Crystal record: TaV4Mo5 (P4/mmm)

The starting structure is a calculated one from the Alexandria database (agm003647943).

How was it computed?
Structure relaxed by r2SCAN in our DFT code. Also run on that structure: the hybrid HSE06 (our DFT code). Relaxed separately: PBEsol (our DFT code).

Computing times, on virtual CPUs of a shared Intel Xeon server
Method | k-points | One run
r2SCAN (our DFT code) | 10×10×2 | 2 min on 1 CPU
r2SCAN (VASP) | 10×10×2 | not given
PBEsol (our DFT code) | 10×10×2 | 78 s on 1 CPU
TASK (VASP) | 10×10×2 | not given
r2SCAN+SOC (our DFT code) | 10×10×2 | 2.9 min on 2 CPUs
HSE06 (our DFT code) | 10×10×2 | 85 s on 6 CPUs
One run is the wall time to compute the 10-atom cell from scratch, at fixed geometry with those k-points, plus any analysis of its bands, orbitals and charges, which differs between methods.

HSE06 tends to make a metal's bands too wide and its moments too large, so a GGA is often nearer to measurement. The density of states is a broadened average over interpolated bands, and can be 20% or more from the value at the Fermi level itself.

Where are the atoms?
The crystal is tetragonal (P4/mmm). Its primitive cell in JSON:
{"lattice_angstrom": [[3.0931, 0.0, 0.0], [0.0, 3.0931, 0.0], [0.0, 0.0, 15.4518]], "species": ["V", "V", "V", "V", "Mo", "Mo", "Mo", "Mo", "Mo", "Ta"], "fractional": [[0.0, 0.0, 0.2048], [0.0, 0.0, 0.7952], [0.0, 0.0, 0.4018], [0.0, 0.0, 0.5982], [0.5, 0.5, 0.5], [0.5, 0.5, 0.1077], [0.5, 0.5, 0.8923], [0.5, 0.5, 0.3041], [0.5, 0.5, 0.6959], [0.0, 0.0, 0.0]]}

What does the calculation predict?
Property | Method and value
Formation energy (eV/atom) | r2SCAN gives −0.127, PBEsol gives −0.122
Volume per atom (Å³) | r2SCAN gives 14.78, PBEsol gives 14.49
Bulk modulus (GPa) | PBEsol gives 242
Density of states at E_F (states/eV per atom) | r2SCAN gives 0.76, HSE06 gives 0.63, PBEsol gives 0.76
Shear modulus (GPa) | PBEsol gives 74

It has no band gap in r2SCAN, and the states at the Fermi level are mainly V d and Mo d. It has none in HSE06 either. The machine-learned potential PET-MAD-S 1.6 disagrees on the bulk modulus, giving 174 GPa.

What is known of its stability?
At 0 K, PBEsol finds no imaginary vibration at the zone centre.